Relaxed structures: In6WO12

In In6WO12, every W atom was replaced by Cr, Mo or Te. Each began in the structure of In6WO12, and the atoms and the lattice relaxed within its symmetry.

In6TeO12 (R-3), relaxed in PBEsol (VASP):
{"group": "R-3", "cell": {"a": 9.485, "c": 9.042}, "sites": [["In", "18f", 0.0371, 0.7854, 0.6446], ["O", "18f", 0.023, 0.8017, 0.3968], ["O", "18f", 0.0305, 0.8439, 0.8843], ["Te", "3a", 0, 0, 0]]}
